Relaxed structures: La4Ga3Sn

In La4Ga3Sn, one Ga atom in 12 (site 1 of 3) was replaced by Zn, Ge or Cd. All runs used one cell of 32 atoms, in which the atoms and the lattice relaxed.

La4Ga3Sn (Pmm2), relaxed in r2SCAN+D3(BJ)-ATM:
{"group": "Pmm2", "cell": {"a": 4.278, "b": 4.65, "c": 11.609}, "sites": [["Ga", "1a", 0, 0, 0.2874], ["Ga", "1b", 0, 0.5, 0.7733], ["Ga", "1c", 0.5, 0, 0.422], ["La", "1a", 0, 0, 0.9991], ["La", "1b", 0, 0.5, 0.4911], ["La", "1c", 0.5, 0, 0.7076], ["La", "1d", 0.5, 0.5, 0.2232], ["Sn", "1d", 0.5, 0.5, 0.9261]]}

La4Ga3Sn (Pmm2), relaxed in HSE06:
{"group": "Pmm2", "cell": {"a": 4.301, "b": 4.663, "c": 11.73}, "sites": [["Ga", "1a", 0, 0, 0.2873], ["Ga", "1b", 0, 0.5, 0.7743], ["Ga", "1c", 0.5, 0, 0.4218], ["La", "1a", 0, 0, 0.9974], ["La", "1b", 0, 0.5, 0.4914], ["La", "1c", 0.5, 0, 0.7096], ["La", "1d", 0.5, 0.5, 0.2222], ["Sn", "1d", 0.5, 0.5, 0.9257]]}

Zn substituting for Ga (site 1 of 3) in La4Ga3Sn (Pmm2), 1 in 12, relaxed in r2SCAN:
{"group": "Fmm2", "cell": {"a": 9.343, "b": 17.243, "c": 23.233}, "sites": [["Ga", "4a", 0, 0, 0.3573], ["Ga", "8b", 0.25, 0.25, 0.1133], ["Ga", "8c", 0, 0.1249, 0.2897], ["Ga", "8c", 0, 0.1267, 0.7882], ["Ga", "8c", 0, 0.2495, 0.3563], ["Ga", "8d", 0.2497, 0, 0.1137], ["La", "4a", 0, 0, 0.0007], ["La", "4a", 0, 0, 0.5013], ["La", "8b", 0.25, 0.25, 0.2544], ["La", "8c", 0, 0.1242, 0.1462], ["La", "8c", 0, 0.1248, 0.6464], ["La", "8c", 0, 0.2496, 0.5011], ["La", "8d", 0.2481, 0, 0.2556], ["La", "16e", 0.2488, 0.1262, 0.8876], ["Sn", "16e", 0.2495, 0.125, 0.0369], ["Zn", "4a", 0, 0, 0.8532]]}

Zn substituting for Ga (site 1 of 3) in La4Ga3Sn (Pmm2), 1 in 12, relaxed in PBEsol:
{"group": "Fmm2", "cell": {"a": 9.121, "b": 16.962, "c": 23.016}, "sites": [["Ga", "4a", 0, 0, 0.6428], ["Ga", "8b", 0.25, 0.25, 0.3868], ["Ga", "8c", 0, 0.1249, 0.7104], ["Ga", "8c", 0, 0.1265, 0.211], ["Ga", "8c", 0, 0.2493, 0.6439], ["Ga", "8d", 0.2496, 0, 0.8867], ["La", "4a", 0, 0, 0.0019], ["La", "4a", 0, 0, 0.5008], ["La", "8b", 0.25, 0.25, 0.247], ["La", "8c", 0, 0.1242, 0.8525], ["La", "8c", 0, 0.1245, 0.352], ["La", "8c", 0, 0.2496, 0.5011], ["La", "8d", 0.2477, 0, 0.7457], ["La", "16e", 0.2492, 0.1266, 0.1106], ["Sn", "16e", 0.2494, 0.125, 0.9627], ["Zn", "4a", 0, 0, 0.1474]]}

Zn substituting for Ga (site 1 of 3) in La4Ga3Sn (Pmm2), 1 in 12, relaxed in HSE06:
{"group": "Fmm2", "cell": {"a": 9.337, "b": 17.262, "c": 23.372}, "sites": [["Ga", "4a", 0, 0, 0.3575], ["Ga", "8b", 0.25, 0.25, 0.1126], ["Ga", "8c", 0, 0.125, 0.29], ["Ga", "8c", 0, 0.1273, 0.7876], ["Ga", "8c", 0, 0.2497, 0.3565], ["Ga", "8d", 0.2496, 0, 0.1133], ["La", "4a", 0, 0, 0.0017], ["La", "4a", 0, 0, 0.5017], ["La", "8b", 0.25, 0.25, 0.2542], ["La", "8c", 0, 0.1248, 0.1457], ["La", "8c", 0, 0.1251, 0.6459], ["La", "8c", 0, 0.2496, 0.5017], ["La", "8d", 0.2474, 0, 0.2551], ["La", "16e", 0.2493, 0.1267, 0.8882], ["Sn", "16e", 0.2495, 0.125, 0.0371], ["Zn", "4a", 0, 0, 0.8531]]}

Ge substituting for Ga (site 1 of 3) in La4Ga3Sn (Pmm2), 1 in 12, relaxed in r2SCAN:
{"group": "Fmm2", "cell": {"a": 9.343, "b": 17.141, "c": 23.333}, "sites": [["Ga", "4a", 0, 0, 0.6439], ["Ga", "8b", 0.25, 0.25, 0.3865], ["Ga", "8c", 0, 0.1251, 0.7114], ["Ga", "8c", 0, 0.1252, 0.211], ["Ga", "8c", 0, 0.2499, 0.6428], ["Ga", "8d", 0.2494, 0, 0.8868], ["Ge", "4a", 0, 0, 0.1428], ["La", "4a", 0, 0, 0.0001], ["La", "4a", 0, 0, 0.4991], ["La", "8b", 0.25, 0.25, 0.2447], ["La", "8c", 0, 0.1246, 0.3545], ["La", "8c", 0, 0.1258, 0.8542], ["La", "8c", 0, 0.2498, 0.999], ["La", "8d", 0.249, 0, 0.2463], ["La", "16e", 0.2498, 0.1239, 0.6116], ["Sn", "16e", 0.2498, 0.1249, 0.9632]]}

Ge substituting for Ga (site 1 of 3) in La4Ga3Sn (Pmm2), 1 in 12, relaxed in PBEsol:
{"group": "Fmm2", "cell": {"a": 9.112, "b": 16.86, "c": 23.168}, "sites": [["Ga", "4a", 0, 0, 0.3559], ["Ga", "8b", 0.25, 0.25, 0.113], ["Ga", "8c", 0, 0.1252, 0.2888], ["Ga", "8c", 0, 0.1255, 0.789], ["Ga", "8c", 0, 0.2499, 0.3572], ["Ga", "8d", 0.249, 0, 0.113], ["Ge", "4a", 0, 0, 0.8568], ["La", "4a", 0, 0, 0.4989], ["La", "4a", 0, 0, 0.9976], ["La", "8b", 0.25, 0.25, 0.2536], ["La", "8c", 0, 0.1247, 0.647], ["La", "8c", 0, 0.1259, 0.1473], ["La", "8c", 0, 0.2498, 0.9992], ["La", "8d", 0.2487, 0, 0.7525], ["La", "16e", 0.2498, 0.1235, 0.3901], ["Sn", "16e", 0.2498, 0.1248, 0.0374]]}

Ge substituting for Ga (site 1 of 3) in La4Ga3Sn (Pmm2), 1 in 12, relaxed in HSE06:
{"group": "Fmm2", "cell": {"a": 9.313, "b": 17.156, "c": 23.46}, "sites": [["Ga", "4a", 0, 0, 0.3563], ["Ga", "8b", 0.25, 0.25, 0.1128], ["Ga", "8c", 0, 0.1253, 0.2888], ["Ga", "8c", 0, 0.1254, 0.7891], ["Ga", "8c", 0, 0.2498, 0.3574], ["Ga", "8d", 0.2494, 0, 0.1126], ["Ge", "4a", 0, 0, 0.8571], ["La", "4a", 0, 0, 0.0003], ["La", "4a", 0, 0, 0.5012], ["La", "8b", 0.25, 0.25, 0.2543], ["La", "8c", 0, 0.1246, 0.645], ["La", "8c", 0, 0.1257, 0.1454], ["La", "8c", 0, 0.2498, 0.0014], ["La", "8d", 0.249, 0, 0.7535], ["La", "16e", 0.2496, 0.1238, 0.8893], ["Sn", "16e", 0.2498, 0.1249, 0.037]]}

Cd substituting for Ga (site 1 of 3) in La4Ga3Sn (Pmm2), 1 in 12, relaxed in r2SCAN:
{"group": "Fmm2", "cell": {"a": 9.369, "b": 17.307, "c": 23.305}, "sites": [["Cd", "4a", 0, 0, 0.858], ["Ga", "4a", 0, 0, 0.3574], ["Ga", "8b", 0.25, 0.25, 0.113], ["Ga", "8c", 0, 0.1243, 0.2892], ["Ga", "8c", 0, 0.1292, 0.7864], ["Ga", "8c", 0, 0.2499, 0.3551], ["Ga", "8d", 0.2496, 0, 0.6139], ["La", "4a", 0, 0, 0.0041], ["La", "4a", 0, 0, 0.5014], ["La", "8b", 0.25, 0.25, 0.2537], ["La", "8c", 0, 0.1246, 0.146], ["La", "8c", 0, 0.1249, 0.6462], ["La", "8c", 0, 0.2497, 0.0015], ["La", "8d", 0.2464, 0, 0.2548], ["La", "16e", 0.2469, 0.1299, 0.3879], ["Sn", "16e", 0.2495, 0.1252, 0.537]]}

Cd substituting for Ga (site 1 of 3) in La4Ga3Sn (Pmm2), 1 in 12, relaxed in PBEsol:
{"group": "Fmm2", "cell": {"a": 9.147, "b": 17.026, "c": 23.089}, "sites": [["Cd", "4a", 0, 0, 0.142], ["Ga", "4a", 0, 0, 0.6425], ["Ga", "8b", 0.25, 0.25, 0.3871], ["Ga", "8c", 0, 0.1243, 0.7108], ["Ga", "8c", 0, 0.1284, 0.213], ["Ga", "8c", 0, 0.2499, 0.1454], ["Ga", "8d", 0.2497, 0, 0.3865], ["La", "4a", 0, 0, 0.5007], ["La", "4a", 0, 0, 0.9976], ["La", "8b", 0.25, 0.25, 0.2478], ["La", "8c", 0, 0.1244, 0.8527], ["La", "8c", 0, 0.1246, 0.3523], ["La", "8c", 0, 0.2496, 0.0007], ["La", "8d", 0.2464, 0, 0.7463], ["La", "16e", 0.2466, 0.1311, 0.6103], ["Sn", "16e", 0.2491, 0.1252, 0.4625]]}

Cd substituting for Ga (site 1 of 3) in La4Ga3Sn (Pmm2), 1 in 12, relaxed in r2SCAN+D3(BJ)-ATM:
{"group": "Fmm2", "cell": {"a": 9.318, "b": 17.235, "c": 23.2}, "sites": [["Cd", "4a", 0, 0, 0.858], ["Ga", "4a", 0, 0, 0.3573], ["Ga", "8b", 0.25, 0.25, 0.113], ["Ga", "8c", 0, 0.1243, 0.2892], ["Ga", "8c", 0, 0.1291, 0.7866], ["Ga", "8c", 0, 0.2499, 0.355], ["Ga", "8d", 0.2496, 0, 0.6138], ["La", "4a", 0, 0, 0.0037], ["La", "4a", 0, 0, 0.5009], ["La", "8b", 0.25, 0.25, 0.2534], ["La", "8c", 0, 0.1245, 0.1464], ["La", "8c", 0, 0.1248, 0.6466], ["La", "8c", 0, 0.2497, 0.001], ["La", "8d", 0.2465, 0, 0.2545], ["La", "16e", 0.2468, 0.13, 0.3883], ["Sn", "16e", 0.2494, 0.1252, 0.5371]]}

Cd substituting for Ga (site 1 of 3) in La4Ga3Sn (Pmm2), 1 in 12, relaxed in HSE06:
{"group": "Fmm2", "cell": {"a": 9.369, "b": 17.313, "c": 23.422}, "sites": [["Cd", "4a", 0, 0, 0.8573], ["Ga", "4a", 0, 0, 0.3574], ["Ga", "8b", 0.25, 0.25, 0.1124], ["Ga", "8c", 0, 0.1246, 0.2894], ["Ga", "8c", 0, 0.1294, 0.786], ["Ga", "8c", 0, 0.2498, 0.8557], ["Ga", "8d", 0.2498, 0, 0.6134], ["La", "4a", 0, 0, 0.004], ["La", "4a", 0, 0, 0.5018], ["La", "8b", 0.25, 0.25, 0.2539], ["La", "8c", 0, 0.1251, 0.1454], ["La", "8c", 0, 0.1251, 0.6457], ["La", "8c", 0, 0.2498, 0.0023], ["La", "8d", 0.2455, 0, 0.2542], ["La", "16e", 0.2464, 0.1295, 0.3885], ["Sn", "16e", 0.2496, 0.1251, 0.5372]]}
